SrMgSn2Se4 (Imma)

SrMgSn2Se4 was modelled from SrMgSn2Se4 (P2/m) by rearranging the Sr and Sn atoms into a pattern of space group Imma.

Method
VASP relaxed the cell in r2SCAN, with PBE PAW potentials (Mg, Se, Sr_sv, Sn_d), a 450 eV cutoff, Gaussian smearing of 0.02 eV. That geometry also served for the hybrid HSE06 (VASP). A copy was also relaxed with PBEsol (GPAW).

Computing times, on virtual CPUs of a shared AMD EPYC server
Method | k-points | One run
r2SCAN (VASP) | 4×4×4 | not given
r2SCAN (GPAW) | 4×4×4 | 24 min on 8 CPUs
PBEsol (GPAW) | 4×4×4 | 3.8 min on 8 CPUs
mBEEF (VASP) | 4×4×4 | not given
M06-2X (VASP) | 2×2×2 | not given
HSE06 (VASP) | 2×2×2 | not given
One run is the wall time to compute the 16-atom cell from scratch, at fixed geometry with those k-points, plus any analysis of its bands, orbitals and charges, which differs between methods.

Properties
Property | Method and value
Band gap (eV) | r2SCAN gives 0.00, HSE06 gives 0.17, PBEsol gives 0.00
Formation energy (eV/atom) | r2SCAN gives −1.091, PBEsol gives −0.989
Volume per atom (Å³) | r2SCAN gives 26.80, PBEsol gives 25.98

It has no band gap in r2SCAN. M06-2X typically makes a semiconductor's gap 2.3 eV too wide. The hybrid M06-2X in the program VASP disagrees on the band gap, giving 2.07 eV.

Stability
At 0 K, the machine-learned potential PET-OMAD-S finds no imaginary vibration at the zone centre. In r2SCAN another ordering, of space group Cmmm, lies 40 meV/atom lower.

Structure
The crystal is orthorhombic (Imma). Its primitive cell in POSCAR format:
SrMgSn2Se4
1.0
0 -8.4398 0
7.3374 -4.2199 0.014
-2.4421 4.2199 6.9191
Mg Se Sr Sn
2 8 2 4
Direct
0.5 0.5 0
0 0.5 0
0.25 0.2694 0.7694
0.75 0.2686 0.7686
0.75 0.7306 0.2306
0.25 0.7314 0.2314
0.7405 0.2595 0.2405
0.2405 0.2595 0.2405
0.7595 0.7405 0.7595
0.2595 0.7405 0.7595
0 0 0
0.5 0.5 0.5
0.5 0 0
0 0 0.5
0.5 0 0.5
0 0.5 0.5